Computed properties of Fe2In3 (P-3m1)

This crystal was modelled from Fe2Ga3 (P-3m1) by replacing Ga by In.

Method
VASP relaxed the cell in PBEsol, with PBE PAW potentials (Fe, In_d), a 450 eV cutoff, Gaussian smearing of 0.1 eV. That geometry also served for the hybrid HSE06 (our DFT code).

Computing times, on virtual CPUs of a shared AMD EPYC server
Method | k-points | One run
PBEsol (VASP) | 10×10×7 | not given
r2SCAN (our DFT code) | 10×10×7 | 34 s on 1 CPU
TASK (VASP) | 10×10×7 | not given
HSE06 (our DFT code) | 8×8×6 | 52 s on 8 CPUs
PBEsol+DMFT (w2dynamics) | 12×12×8 | not given
One run is the wall time to compute the 5-atom cell from scratch, at fixed geometry with those k-points, plus any analysis of its bands, orbitals and charges, which differs between methods. DMFT's k-points and times are for primitive cells, which can have fewer atoms, and one run covers its bands and all the iterations of its loop.

The anisotropy is the energy with the spins across an axis, as a mean over such directions, less that with them along it. Here that axis is the crystal's main axis of symmetry. It is the spin-orbit part alone, with no dipolar or shape energy, for a perfectly ordered crystal at 0 K, from the magnetic force theorem on a finer k-mesh than the one listed (in the first method, 17×17×12). In tests on 17 metals, PBEsol gave the measured sign for 16, but came within a factor of two for only 10. HSE06 tends to make a metal's bands too wide and its moments too large, so a GGA is often nearer to measurement. Bulk Fe2In3 was computed with parallel spins. At its relaxed geometry under PBEsol, the lower of two antiparallel starts ends within 15 meV per magnetic atom, so the true order is left open.

Structure
The crystal is trigonal (P-3m1). Its primitive cell in POSCAR format:
Fe2In3
1.0
4.4386 0 0
-2.2193 3.8439 0
0 0 5.352
Fe In
2 3
Direct
0.3333 0.6667 0.1034
0.6667 0.3333 0.8966
0 0 0
0.3333 0.6667 0.6242
0.6667 0.3333 0.3758

Properties
Formation energy (eV/atom): PBEsol gives 0.123
Spin moment per atom (μB): PBEsol gives 0.85, HSE06 gives 0.97
Volume per atom (Å³): PBEsol gives 18.26
Magnetocrystalline anisotropy (positive for an easy axis), in meV/atom: PBEsol gives 0.039

It has no band gap in PBEsol, and the states at the Fermi level are mainly Fe d. It has none in HSE06 either. r2SCAN in our DFT code disagrees on the magnetocrystalline anisotropy (positive for an easy axis), giving 0.105 meV/atom. LDA in the program GPAW has no result, as it didn't converge within the allowed steps. Dynamical mean-field theory (PBEsol+DMFT in w2dynamics; U = 6.6 eV and J = 0.82 eV on Fe d) describes the paramagnet at 600 K. Such results depend on U and J. The paramagnet is a metal whose quasiparticles are damped, so its mass enhancement is rough. It has a mass enhancement of 4.5 and unscreened d moments of up to 1.7 μB.

Stability
At 0 K, PBEsol finds no imaginary vibration at the zone centre, though the machine-learned potential MACE-MPA-0 finds it unstable against strain. In PBEsol it is unstable against its elements.